Crystal record: FeRhPdMn (I-4m2)

FeRhPdMn was modelled from FePtPdNi (I-4m2) by replacing Ni by Mn, then replacing Pt by Rh.

PBEsol: plane-wave DFT (Quantum ESPRESSO), gave the structure
PET-OMat-S: machine-learned potential, relaxed for itself

Computing times, on virtual CPUs of a shared AMD EPYC server
Method | k-points | One run
PBEsol (Quantum ESPRESSO) | 13×13×13 | 3.9 min on 8 CPUs
PET-OMat-S | n/a | under 1 s on 1 CPU
One run is the wall time to compute the 4-atom cell from scratch, at fixed geometry with those k-points, plus any analysis of its bands, orbitals and charges, which differs between methods.

The formation energy's elemental references include antiferromagnetic fcc Mn. The Fermi velocity is from interpolated bands, which at times puts it 10 to 20% too low. The density of states is a broadened average over interpolated bands, and can be 20% or more from the value at the Fermi level itself. Bulk FeRhPdMn was computed with one antiparallel order, which can lower its symmetry. At its relaxed geometry under PBEsol, the parallel order ends about 210 meV per magnetic atom higher, and no other order was tried.

data_FeRhPdMn
_symmetry_space_group_name_H-M 'I-4m2'
_symmetry_Int_Tables_number 119
_cell_length_a 3.865
_cell_length_b 3.865
_cell_length_c 7.062
_cell_angle_alpha 90
_cell_angle_beta 90
_cell_angle_gamma 90
loop_
_atom_site_label
_atom_site_fract_x
_atom_site_fract_y
_atom_site_fract_z
Fe1 0 0 0
Mn1 0 0 0.5
Pd1 0.5 0 0.25
Rh1 0 0.5 0.25

Formation energy (eV/atom): PBEsol gives −0.090, PET-OMat-S gives −0.077
Spin moment per atom (μB): PBEsol gives 0.03
Volume per atom (Å³): PBEsol gives 13.18, PET-OMat-S gives 14.27
Bulk modulus (GPa): PET-OMat-S gives 143
Density of states at E_F (states/eV per atom): PBEsol gives 0.75
Mean Fermi velocity (10⁵ m/s): PBEsol gives 3.1

It has no band gap in PBEsol, and the states at the Fermi level are mainly Mn d, Fe d and Rh d.

At 0 K, PET-OMat-S finds it unstable, with imaginary vibration in a supercell of 32 atoms (down to 54i cm⁻¹).